Relaxed structures: Ge11Si5

In Ge11Si5, one Ge atom in 33 (site 8 of 11) was replaced by P, In or Sb. All runs used one cell of 48 atoms, in which the atoms and the lattice relaxed.

Ge11Si5 (Cm), relaxed in r2SCAN:
{"group": "Cm", "cell": {"a": 6.845, "b": 3.953, "c": 25.928, "beta": 95.02}, "sites": [["Ge", "2a", 0.0002, 0, 0.0005], ["Ge", "2a", 0.094, 0.5, 0.782], ["Ge", "2a", 0.0946, 0, 0.2838], ["Ge", "2a", 0.2181, 0, 0.6542], ["Ge", "2a", 0.2188, 0.5, 0.1564], ["Ge", "2a", 0.2497, 0, 0.7492], ["Ge", "2a", 0.2504, 0.5, 0.2511], ["Ge", "2a", 0.3436, 0.5, 0.5308], ["Ge", "2a", 0.3746, 0, 0.1237], ["Ge", "2a", 0.4684, 0.5, 0.9051], ["Ge", "2a", 0.469, 0, 0.4071], ["Si", "2a", 0, 0.5, 0.5002], ["Si", "2a", 0.1249, 0.5, 0.8747], ["Si", "2a", 0.1255, 0, 0.3766], ["Si", "2a", 0.3436, 0, 0.0309], ["Si", "2a", 0.3746, 0.5, 0.6238]]}

Ge11Si5 (Cm), relaxed in PBEsol:
{"group": "Cm", "cell": {"a": 6.84, "b": 3.95, "c": 25.908, "beta": 95.01}, "sites": [["Ge", "2a", 0.0002, 0, 0.0005], ["Ge", "2a", 0.094, 0.5, 0.782], ["Ge", "2a", 0.0946, 0, 0.2839], ["Ge", "2a", 0.218, 0, 0.6541], ["Ge", "2a", 0.2188, 0.5, 0.1564], ["Ge", "2a", 0.2497, 0, 0.7492], ["Ge", "2a", 0.2504, 0.5, 0.2512], ["Ge", "2a", 0.3436, 0.5, 0.5307], ["Ge", "2a", 0.3745, 0, 0.1236], ["Ge", "2a", 0.4684, 0.5, 0.9051], ["Ge", "2a", 0.4691, 0, 0.4072], ["Si", "2a", 0.0001, 0.5, 0.5002], ["Si", "2a", 0.1249, 0.5, 0.8747], ["Si", "2a", 0.1255, 0, 0.3767], ["Si", "2a", 0.3436, 0, 0.0308], ["Si", "2a", 0.3746, 0.5, 0.6238]]}

P substituting for Ge (site 8 of 11) in Ge11Si5 (Cm), 1 in 33, relaxed in r2SCAN:
48
Lattice="-5.921 -3.4185 0.0109 5.9297 -3.4337 -0.0054 1.9382 1.119 25.6993" pbc="T T T"
Si 0.002 -4.571 0.783
Si -1.979 -1.143 0.775
Si 1.972 -1.147 0.778
Ge 0.001 -4.57 3.18
Ge -1.979 -1.143 3.174
Ge 1.973 -1.148 3.174
Ge -3.954 -2.283 4.026
Ge -0.004 -2.285 4.02
Ge 3.949 -2.294 4.015
Ge -3.953 -2.283 6.473
Ge -0.003 -2.285 6.467
Ge 3.949 -2.294 6.462
Ge -1.977 -3.428 7.311
Ge 1.973 -3.432 7.305
Ge -0.006 -0.003 7.315
Si -1.979 -3.427 9.704
Si 1.972 -3.434 9.699
Si -0.005 -0.003 9.715
Ge -0.002 -4.567 10.494
Ge 1.974 -1.152 10.489
Ge -1.987 -1.147 10.494
Si -0.008 -4.567 12.898
Si -1.994 -1.151 12.899
Si 1.971 -1.157 12.893
Ge -3.98 -2.298 13.678
Ge -0.013 -2.272 13.67
Ge 3.956 -2.309 13.664
Si -3.992 -2.305 16.075
Si 3.972 -2.327 16.058
Si -0.021 -2.249 16.063
Ge -1.99 -3.435 16.823
Ge 1.96 -3.44 16.818
P -0.036 -0.021 16.781
Ge 1.948 -3.448 19.247
Ge -0.033 -0.019 19.204
Ge -2.003 -3.441 19.252
Ge -0.027 -4.585 20.061
Ge -2.012 -1.162 20.064
Ge 1.945 -1.165 20.055
Si -0.031 -4.603 22.458
Si -1.999 -1.154 22.46
Si 1.928 -1.159 22.452
Ge -3.981 -2.298 23.242
Ge -0.035 -2.311 23.236
Ge 3.911 -2.308 23.23
Ge -0.036 -2.31 25.699
Ge 3.912 -2.31 25.694
Ge 1.937 1.118 25.695

P substituting for Ge (site 8 of 11) in Ge11Si5 (Cm), 1 in 33, relaxed in PBEsol:
48
Lattice="-5.9162 -3.4157 0.0113 5.9247 -3.4304 -0.0057 1.9352 1.1173 25.672" pbc="T T T"
Si 0.002 -4.566 0.781
Si -1.977 -1.142 0.771
Si 1.971 -1.145 0.775
Ge 0.001 -4.565 3.175
Ge -1.978 -1.142 3.167
Ge 1.971 -1.147 3.169
Ge -3.951 -2.281 4.022
Ge -0.004 -2.283 4.017
Ge 3.946 -2.293 4.011
Ge -3.952 -2.281 6.468
Ge -0.005 -2.283 6.463
Ge 3.945 -2.293 6.457
Ge -1.977 -3.425 7.307
Ge 1.97 -3.43 7.301
Ge -0.007 -0.004 7.315
Si -1.979 -3.425 9.698
Si 1.969 -3.431 9.692
Si -0.007 -0.004 9.712
Ge -0.004 -4.563 10.486
Ge 1.971 -1.153 10.48
Ge -1.988 -1.148 10.486
Si -0.009 -4.561 12.887
Si -1.996 -1.152 12.888
Si 1.97 -1.158 12.882
Ge 3.953 -2.309 13.649
Ge -3.98 -2.298 13.662
Ge -0.014 -2.268 13.655
Si 3.97 -2.327 16.041
Si -0.022 -2.245 16.046
Si -3.997 -2.308 16.055
Ge -1.992 -3.434 16.803
Ge 1.955 -3.438 16.797
P -0.032 -0.019 16.761
Ge -2.001 -3.438 19.231
Ge 1.947 -3.445 19.226
Ge -0.033 -0.019 19.177
Ge -0.028 -4.583 20.039
Ge -2.009 -1.16 20.042
Ge 1.942 -1.163 20.034
Si -0.031 -4.601 22.433
Si -1.996 -1.152 22.436
Si 1.925 -1.157 22.428
Ge -3.976 -2.296 23.216
Ge -0.035 -2.311 23.209
Ge 3.906 -2.305 23.203
Ge -0.037 -2.309 25.671
Ge 3.907 -2.308 25.665
Ge 1.935 1.117 25.667

In substituting for Ge (site 8 of 11) in Ge11Si5 (Cm), 1 in 33, relaxed in r2SCAN:
48
Lattice="-5.9518 -3.4363 -0.0133 5.9519 -3.4365 0.0066 2.0271 1.1704 25.9056" pbc="T T T"
Ge -1.979 -3.428 0.031
Ge 1.994 -3.436 0.037
Ge 0.003 0.001 0.035
Si 0.003 -4.58 0.804
Si -1.98 -1.143 0.816
Si 1.987 -1.144 0.81
Ge 0.008 -4.578 3.206
Ge -1.974 -1.14 3.215
Ge 1.991 -1.14 3.213
Ge -3.963 -2.288 4.041
Ge 0.007 -2.29 4.048
Ge 3.972 -2.285 4.054
Ge -3.955 -2.284 6.492
Ge 0.012 -2.288 6.498
Ge 3.977 -2.282 6.505
Ge -1.975 -3.431 7.335
Ge 1.993 -3.432 7.342
Ge 0.007 0.004 7.325
Si -1.971 -3.429 9.737
Si 1.997 -3.429 9.744
Si 0.012 0.007 9.72
Ge 0.011 -4.586 10.512
Ge -1.967 -1.135 10.516
Ge 1.986 -1.134 10.519
Si 0.014 -4.587 12.918
Si -1.957 -1.13 12.925
Si 1.987 -1.13 12.925
Ge -3.937 -2.273 13.708
Ge 0.013 -2.311 13.71
Ge 3.957 -2.27 13.717
Si 0.028 -2.387 16.111
Si -3.838 -2.216 16.111
Si 3.899 -2.219 16.118
Ge -1.96 -3.424 16.92
Ge 2.007 -3.422 16.926
In 0.021 0.012 16.93
Ge -1.943 -3.415 19.403
Ge 2.023 -3.412 19.41
Ge 0.047 0.027 19.514
Ge 0.037 -4.553 20.291
Ge -1.953 -1.127 20.28
Ge 2.028 -1.128 20.298
Si 0.046 -4.539 22.692
Si -1.949 -1.125 22.685
Si 2.044 -1.127 22.698
Ge -3.931 -2.27 23.457
Ge 0.044 -2.256 23.468
Ge 4.02 -2.271 23.475

In substituting for Ge (site 8 of 11) in Ge11Si5 (Cm), 1 in 33, relaxed in PBEsol:
48
Lattice="-5.9464 -3.4331 -0.0142 5.9468 -3.434 0.0071 2.0285 1.1711 25.8791" pbc="T T T"
Ge -1.978 -3.425 0.029
Ge 1.991 -3.435 0.036
Ge 0.001 0 0.032
Si 0.002 -4.578 0.799
Si -1.98 -1.143 0.814
Si 1.983 -1.144 0.806
Ge 0.008 -4.575 3.2
Ge -1.972 -1.138 3.211
Ge 1.989 -1.139 3.207
Ge -3.959 -2.286 4.036
Ge 0.007 -2.289 4.044
Ge 3.968 -2.283 4.051
Ge -3.949 -2.28 6.487
Ge 0.015 -2.286 6.493
Ge 3.975 -2.278 6.5
Ge -1.972 -3.426 7.333
Ge 1.994 -3.428 7.34
Ge 0.008 0.005 7.32
Si -1.966 -3.424 9.733
Si 1.999 -3.425 9.74
Si 0.015 0.009 9.712
Ge 0.014 -4.582 10.504
Ge -1.961 -1.132 10.509
Ge 1.986 -1.131 10.511
Si 0.018 -4.583 12.908
Si -1.951 -1.127 12.915
Si 1.987 -1.127 12.915
Ge -3.93 -2.269 13.695
Ge 0.016 -2.308 13.697
Ge 3.956 -2.266 13.704
Si 0.031 -2.38 16.096
Si -3.835 -2.214 16.095
Si 3.901 -2.217 16.103
Ge -1.955 -3.419 16.9
Ge 2.008 -3.417 16.907
In 0.024 0.014 16.906
Ge -1.94 -3.411 19.379
Ge 2.023 -3.408 19.386
Ge 0.048 0.028 19.484
Ge 0.039 -4.548 20.268
Ge -1.95 -1.126 20.257
Ge 2.027 -1.126 20.275
Si 0.048 -4.534 22.666
Si -1.946 -1.123 22.659
Si 2.044 -1.126 22.673
Ge -3.927 -2.267 23.429
Ge 0.045 -2.252 23.442
Ge 4.019 -2.269 23.449

Sb substituting for Ge (site 8 of 11) in Ge11Si5 (Cm), 1 in 33, relaxed in r2SCAN:
48
Lattice="-5.9522 -3.4365 0.0116 5.9608 -3.4514 -0.0058 1.9462 1.1236 25.8329" pbc="T T T"
Ge -1.985 -3.442 0.037
Ge 1.988 -3.45 0.031
Ge -0.005 -0.003 0.031
Si 0.002 -4.595 0.808
Si 1.982 -1.153 0.802
Si -1.99 -1.149 0.812
Ge 0 -4.595 3.206
Ge 1.981 -1.154 3.2
Ge -1.989 -1.148 3.209
Ge -3.975 -2.295 4.046
Ge -0.003 -2.3 4.041
Ge 3.967 -2.304 4.036
Ge -3.973 -2.294 6.495
Ge -0.003 -2.301 6.489
Ge 3.967 -2.304 6.483
Ge 1.983 -3.45 7.325
Ge -1.988 -3.445 7.331
Ge -0.007 -0.004 7.318
Si 1.981 -3.453 9.723
Si -1.991 -3.446 9.729
Si -0.007 -0.004 9.713
Ge -0.004 -4.602 10.499
Ge 1.973 -1.154 10.493
Ge -1.991 -1.149 10.502
Si -0.009 -4.607 12.902
Si 1.966 -1.156 12.896
Si -1.989 -1.148 12.908
Ge -3.978 -2.296 13.666
Ge -0.012 -2.316 13.659
Ge 3.949 -2.304 13.653
Si -0.02 -2.459 16.049
Si 3.821 -2.239 16.043
Si -3.855 -2.226 16.06
Ge -2.003 -3.454 16.923
Ge 1.968 -3.459 16.917
Sb -0.032 -0.019 16.891
Ge -2.015 -3.462 19.38
Ge 1.956 -3.465 19.374
Ge -0.033 -0.019 19.534
Ge -0.028 -4.58 20.239
Ge -2.049 -1.183 20.238
Ge 1.981 -1.186 20.234
Si -0.033 -4.608 22.636
Si -2.027 -1.17 22.638
Si 1.954 -1.176 22.63
Ge -4.013 -2.317 23.41
Ge -0.036 -2.315 23.405
Ge 3.938 -2.325 23.399

Sb substituting for Ge (site 8 of 11) in Ge11Si5 (Cm), 1 in 33, relaxed in PBEsol:
48
Lattice="-5.95 -3.4353 0.0102 5.9571 -3.4475 -0.0051 1.95 1.1259 25.7914" pbc="T T T"
Ge -1.983 -3.439 0.036
Ge 1.987 -3.445 0.031
Ge -0.003 -0.002 0.03
Si 0.002 -4.59 0.802
Si 1.983 -1.151 0.797
Si -1.987 -1.147 0.806
Ge 0 -4.591 3.198
Ge 1.981 -1.152 3.193
Ge -1.987 -1.147 3.201
Ge -3.973 -2.294 4.038
Ge -0.002 -2.298 4.034
Ge 3.965 -2.3 4.028
Ge -3.972 -2.293 6.486
Ge -0.004 -2.299 6.481
Ge 3.964 -2.301 6.476
Ge -1.988 -3.443 7.322
Ge 1.981 -3.447 7.317
Ge -0.007 -0.004 7.309
Si -1.991 -3.445 9.718
Si 1.979 -3.449 9.712
Si -0.009 -0.005 9.703
Ge -0.006 -4.599 10.482
Ge 1.971 -1.153 10.477
Ge -1.99 -1.149 10.484
Si -0.009 -4.604 12.882
Si 1.965 -1.154 12.877
Si -1.989 -1.148 12.885
Ge -3.976 -2.295 13.636
Ge -0.012 -2.311 13.63
Ge 3.949 -2.302 13.625
Si -0.017 -2.457 16.018
Si -3.853 -2.225 16.026
Si 3.82 -2.234 16.013
Ge -2.001 -3.451 16.897
Ge 1.968 -3.455 16.892
Sb -0.026 -0.015 16.865
Ge 1.959 -3.46 19.346
Ge -2.01 -3.456 19.351
Ge -0.028 -0.016 19.508
Ge -0.025 -4.571 20.207
Ge -2.044 -1.18 20.207
Ge 1.986 -1.183 20.202
Si -0.028 -4.602 22.602
Si -2.019 -1.166 22.602
Si 1.958 -1.171 22.597
Ge -4.005 -2.312 23.368
Ge -0.03 -2.309 23.364
Ge 3.943 -2.319 23.359
